Relaxed structures: TaNbRu3Co3

The amount of Ir in TaNbRu3Co3 was varied, by putting it in place of one Ru atom (next to 4 Co, 4 Nb and 4 Ru) in cells of 32 and 16 atoms. In each cell the atoms and the lattice relaxed.

TaNbRu3Co3 (P-4m2), relaxed in PBEsol (VASP):
{"group": "P-4m2", "cell": {"a": 3.744, "c": 7.411}, "sites": [["Co", "1c", 0.5, 0.5, 0.5], ["Co", "2g", 0, 0.5, 0.2562], ["Nb", "1a", 0, 0, 0], ["Ru", "1b", 0.5, 0.5, 0], ["Ru", "2g", 0, 0.5, 0.7442], ["Ta", "1d", 0, 0, 0.5]]}

Ir substituting for Ru (next to 4 Co, 4 Nb and 4 Ru) in TaNbRu3Co3 (P-4m2), 8.33% Ir, relaxed in r2SCAN (VASP):
{"group": "I-4m2", "cell": {"a": 7.534, "c": 14.903}, "sites": [["Co", "2c", 0, 0.5, 0.25], ["Co", "2d", 0, 0.5, 0.75], ["Co", "4e", 0, 0, 0.2507], ["Co", "8i", 0, 0.2491, 0.8716], ["Co", "8i", 0, 0.25, 0.3715], ["Ir", "2a", 0, 0, 0], ["Nb", "8g", 0.2486, 0.2486, 0.5], ["Ru", "2b", 0, 0, 0.5], ["Ru", "4f", 0, 0.5, 0.0002], ["Ru", "8i", 0, 0.2504, 0.6283], ["Ru", "8i", 0, 0.2508, 0.1287], ["Ta", "8h", 0.2498, 0.2502, 0.25]]}

Ir substituting for Ru (next to 4 Co, 4 Nb and 4 Ru) in TaNbRu3Co3 (P-4m2), 8.33% Ir, relaxed in PBEsol (VASP):
{"group": "I-4m2", "cell": {"a": 7.49, "c": 14.831}, "sites": [["Co", "2c", 0, 0.5, 0.25], ["Co", "2d", 0, 0.5, 0.75], ["Co", "4e", 0, 0, 0.2506], ["Co", "8i", 0, 0.2492, 0.872], ["Co", "8i", 0, 0.25, 0.3719], ["Ir", "2a", 0, 0, 0], ["Nb", "8g", 0.2486, 0.2486, 0.5], ["Ru", "2b", 0, 0, 0.5], ["Ru", "4f", 0, 0.5, 0.0001], ["Ru", "8i", 0, 0.2504, 0.6281], ["Ru", "8i", 0, 0.2508, 0.1284], ["Ta", "8h", 0.2499, 0.2501, 0.25]]}

Ir substituting for Ru (next to 4 Co, 4 Nb and 4 Ru) in TaNbRu3Co3 (P-4m2), 16.7% Ir, relaxed in r2SCAN (VASP):
{"group": "I-42m", "cell": {"a": 5.334, "c": 14.89}, "sites": [["Co", "4e", 0, 0, 0.2511], ["Co", "8i", 0.249, 0.249, 0.8717], ["Ir", "2a", 0, 0, 0], ["Nb", "4c", 0, 0.5, 0], ["Ru", "2b", 0, 0, 0.5], ["Ru", "8i", 0.2494, 0.2494, 0.6286], ["Ta", "4d", 0, 0.5, 0.25]]}

Ir substituting for Ru (next to 4 Co, 4 Nb and 4 Ru) in TaNbRu3Co3 (P-4m2), 16.7% Ir, relaxed in PBEsol (VASP):
{"group": "I-42m", "cell": {"a": 5.303, "c": 14.815}, "sites": [["Co", "4e", 0, 0, 0.251], ["Co", "8i", 0.2492, 0.2492, 0.8721], ["Ir", "2a", 0, 0, 0], ["Nb", "4c", 0, 0.5, 0], ["Ru", "2b", 0, 0, 0.5], ["Ru", "8i", 0.2493, 0.2493, 0.6284], ["Ta", "4d", 0, 0.5, 0.25]]}
